Relaxed structures: Al2SiO5

In Al2SiO5, one Si atom in 4 (site 2 of 2) was replaced by V, Ga or Ge. All runs used one cell of 32 atoms, in which the atoms and the lattice relaxed.

V substituting for Si (site 2 of 2) in Al2SiO5 (P-1), 1 in 4, spin-polarized, relaxed in r2SCAN (VASP):
32
Lattice="5.5862 -0.0086 0.0052 1.3658 7.0382 -0.0147 0.0046 2.2034 7.6028" pbc="T T T"
O 3.398 2.205 0.408
O 0.767 2.133 0.511
V 4.896 5.073 0.507
Al 4.82 0.989 0.646
O 1.887 6.55 1.079
O 4.891 6.742 1.17
O 4.947 3.954 1.913
O 2.073 4.105 2.111
Al 0.705 2.727 2.336
Al 3.486 2.92 2.3
O 4.759 1.539 2.415
Si 2.022 5.711 2.49
O 2.194 1.674 2.832
Al 4.809 7.211 2.939
O 3.368 6.043 3.352
O 6.32 6.092 3.423
O 0.648 3.124 4.18
O 3.586 3.177 4.246
Al 2.151 2.045 4.686
O 4.776 7.553 4.776
Si 4.937 3.513 5.091
O 2.212 7.695 5.14
Al 3.47 6.297 5.297
Al 6.281 6.451 5.256
O 4.902 5.117 5.477
O 2.062 5.2 5.82
O 2.008 2.638 6.456
O 5.017 2.661 6.503
Al 2.097 8.301 6.909
O 6.276 7.057 7.008
Si 2.063 4.16 7.112
O 3.479 7.071 7.105

V substituting for Si (site 2 of 2) in Al2SiO5 (P-1), 1 in 4, spin-polarized, relaxed in PBEsol (VASP):
32
Lattice="5.6011 -0.0006 0.0005 1.3796 7.0572 -0.0086 0.0015 2.2166 7.6261" pbc="T T T"
O 3.408 2.216 0.411
O 0.765 2.143 0.512
V 4.926 5.108 0.508
Al 4.836 1.001 0.644
O 1.903 6.577 1.086
O 4.911 6.766 1.176
O 4.952 3.981 1.907
O 2.071 4.12 2.115
Al 0.703 2.742 2.34
Al 3.492 2.938 2.299
O 4.773 1.554 2.42
Si 2.032 5.732 2.503
O 2.198 1.684 2.838
Al 4.828 7.24 2.952
O 3.386 6.064 3.368
O 6.339 6.121 3.437
O 0.654 3.137 4.19
O 3.593 3.197 4.255
Al 2.159 2.057 4.699
O 4.796 7.584 4.796
Si 4.952 3.532 5.104
O 2.226 7.721 5.164
Al 3.487 6.317 5.321
Al 6.305 6.483 5.274
O 4.924 5.142 5.498
O 2.066 5.218 5.833
O 2.016 2.646 6.478
O 5.03 2.675 6.521
Al 2.118 8.326 6.939
O 6.296 7.092 7.033
Si 2.064 4.176 7.133
O 3.505 7.083 7.135

Ga substituting for Si (site 2 of 2) in Al2SiO5 (P-1), 1 in 4, spin-polarized, relaxed in r2SCAN (VASP):
32
Lattice="5.606 0.0173 -0.0063 1.4035 7.0348 0.0197 -0.0007 2.2405 7.6064" pbc="T T T"
O 3.416 2.265 0.39
O 0.781 2.135 0.515
Ga 4.97 5.128 0.525
Al 4.848 1.017 0.66
O 1.933 6.562 1.11
O 4.949 6.826 1.195
O 4.947 3.993 1.938
O 2.082 4.135 2.132
Al 0.699 2.774 2.332
Al 3.516 2.975 2.326
O 4.786 1.588 2.419
Si 2.047 5.734 2.522
O 2.213 1.72 2.834
Al 4.853 7.248 2.946
O 3.4 6.071 3.372
O 6.378 6.15 3.46
O 0.661 3.133 4.198
O 3.607 3.207 4.27
Al 2.18 2.071 4.692
O 4.805 7.576 4.805
Si 4.969 3.546 5.093
O 2.28 7.728 5.173
Al 3.493 6.281 5.276
Al 6.299 6.483 5.302
O 4.933 5.145 5.479
O 2.066 5.196 5.802
O 2.023 2.641 6.482
O 5.045 2.72 6.512
O 6.345 7.116 6.998
Al 2.085 8.315 6.953
Si 2.063 4.182 7.119
O 3.468 7.022 7.086

Ga substituting for Si (site 2 of 2) in Al2SiO5 (P-1), 1 in 4, spin-polarized, relaxed in PBEsol (VASP):
32
Lattice="5.6196 0.0182 -0.0059 1.408 7.045 0.0118 0.0003 2.2349 7.6322" pbc="T T T"
O 3.425 2.248 0.403
O 0.779 2.145 0.515
Ga 4.962 5.115 0.503
Al 4.865 1.012 0.656
O 1.945 6.58 1.107
O 4.969 6.818 1.19
O 4.96 3.996 1.938
O 2.082 4.134 2.133
Al 0.702 2.775 2.34
Al 3.521 2.976 2.33
O 4.801 1.586 2.426
Si 2.054 5.74 2.526
O 2.215 1.714 2.839
Al 4.857 7.247 2.953
O 3.412 6.072 3.385
O 6.383 6.153 3.459
O 0.665 3.14 4.206
O 3.611 3.211 4.279
Al 2.177 2.067 4.706
O 4.822 7.593 4.81
Si 4.979 3.55 5.111
O 2.266 7.734 5.167
Al 3.508 6.309 5.328
Al 6.328 6.508 5.305
O 4.953 5.157 5.501
O 2.076 5.2 5.818
O 2.031 2.64 6.499
O 5.061 2.711 6.533
O 6.364 7.119 7.023
Al 2.125 8.304 6.97
Si 2.069 4.184 7.139
O 3.482 7.031 7.112

Ge substituting for Si (site 2 of 2) in Al2SiO5 (P-1), 1 in 4, relaxed in r2SCAN (VASP):
32
Lattice="5.5868 0.0084 -0.0007 1.3874 7.0238 -0.0063 0.0033 2.2082 7.5754" pbc="T T T"
O 3.396 2.194 0.406
O 0.765 2.137 0.501
Ge 4.921 5.09 0.489
Al 4.83 0.998 0.637
O 1.933 6.558 1.091
O 4.939 6.71 1.167
O 4.92 3.983 1.854
O 2.063 4.11 2.099
Al 0.698 2.738 2.309
Al 3.477 2.929 2.271
O 4.757 1.562 2.397
Si 2.042 5.711 2.497
O 2.192 1.678 2.811
Al 4.83 7.201 2.933
O 3.391 6.037 3.352
O 6.34 6.105 3.423
O 0.643 3.127 4.15
O 3.586 3.193 4.221
Al 2.15 2.052 4.661
O 4.791 7.559 4.77
Si 4.938 3.526 5.066
O 2.231 7.684 5.147
Al 3.489 6.295 5.304
Al 6.296 6.472 5.255
O 4.918 5.126 5.468
O 2.066 5.201 5.798
O 2.014 2.637 6.431
O 5.024 2.673 6.473
Al 2.138 8.282 6.909
O 6.294 7.082 7.015
Si 2.062 4.158 7.083
O 3.507 7.037 7.107

Ge substituting for Si (site 2 of 2) in Al2SiO5 (P-1), 1 in 4, relaxed in PBEsol (VASP):
32
Lattice="5.6045 0.0073 -0.0015 1.3905 7.0411 -0.0048 0.0019 2.2156 7.5996" pbc="T T T"
O 3.407 2.205 0.408
O 0.762 2.145 0.502
Ge 4.939 5.104 0.49
Al 4.843 1.001 0.637
O 1.936 6.581 1.095
O 4.948 6.73 1.167
O 4.937 3.997 1.863
O 2.065 4.119 2.103
Al 0.699 2.746 2.316
Al 3.487 2.939 2.277
O 4.771 1.566 2.405
Si 2.044 5.727 2.506
O 2.197 1.681 2.819
Al 4.842 7.219 2.942
O 3.402 6.051 3.366
O 6.354 6.12 3.435
O 0.649 3.135 4.162
O 3.595 3.204 4.231
Al 2.158 2.057 4.676
O 4.805 7.579 4.787
Si 4.955 3.533 5.082
O 2.235 7.703 5.165
Al 3.499 6.308 5.322
Al 6.314 6.49 5.274
O 4.935 5.14 5.489
O 2.068 5.214 5.812
O 2.022 2.64 6.453
O 5.038 2.674 6.494
Al 2.146 8.303 6.936
O 6.316 7.096 7.042
Si 2.065 4.17 7.105
O 3.518 7.051 7.132
